Orthorhombic MgZn3STe3 from first principles

MgZn3STe3 was derived from Mg4STe3 (Pmm2) by replacing 75% of the Mg by Zn in an ordered pattern.

Our DFT code relaxed the cell in r2SCAN, with our DFT code's soft PAW datasets, plane waves to 500 eV, Gaussian smearing of 0.02 eV. That geometry also served for G0W0@r2SCAN (VASP). A copy was also relaxed with PBEsol (our DFT code).

Computing times, on virtual CPUs of a shared AMD EPYC server
Method | k-points | One run
r2SCAN (our DFT code) | 6×3×4 | 65 s on 1 CPU
PBEsol (our DFT code) | 6×3×4 | 38 s on 1 CPU
SCAN (VASP) | 6×3×4 | not given
MS0 (VASP) | 6×3×4 | not given
HSE06 (our DFT code) | 3×2×2 | 54 s on 1 CPU
G0W0@r2SCAN (VASP) | 3×2×3 | not given
evGW@r2SCAN (VASP) | 3×2×2 | not given
One run is the wall time to compute the 8-atom cell from scratch, at fixed geometry with those k-points, plus any analysis of its bands, orbitals and charges, which differs between methods.

The G0W0@r2SCAN gap is rough, as its basis and k-mesh aren't fully converged. Spin-orbit coupling is left out of the properties listed below, though the crystal holds Te. The formation energy's elemental references include the S8 molecule.

The crystal is orthorhombic (Pmm2). Its primitive cell in fractional coordinates:
a, b, c = 4.272, 8.466, 6.004 Å; α, β, γ = 90°, 90°, 90°
Zn 0 0 0.9909
Zn 0.5 0.2654 0.494
Zn 0.5 0.7346 0.494
Mg 0 0.5 0.0631
S 0.5 0.5 0.2752
Te 0.5 0 0.2498
Te 0 0.2571 0.7499
Te 0 0.7429 0.7499

Property | r2SCAN | G0W0@r2SCAN | PBEsol
Band gap (eV) | 1.76 | 2.43 | 1.22
Formation energy (eV/atom) | −0.790 | n/a | −0.610
Volume per atom (Å³) | 27.15 | n/a | 26.61
Mean static permittivity | 9.5 | n/a | n/a
Bulk modulus (GPa) | n/a | n/a | 51
Harmonic-mean electron mass (m_e) | 0.165 | n/a | 0.128

In r2SCAN the gap is nearly direct; the valence edge is mainly Te p; the conduction edge is mainly Zn s and Te s. evGW@r2SCAN tends to overestimate gaps. The self-consistent evGW@r2SCAN in the program VASP gives a band gap of 2.71 eV.

At 0 K, r2SCAN finds no imaginary vibration at the zone centre. Its r2SCAN energy of mixing from Mg4STe3 and Zn4STe3 in the Pmm2 structure is −19 meV/atom.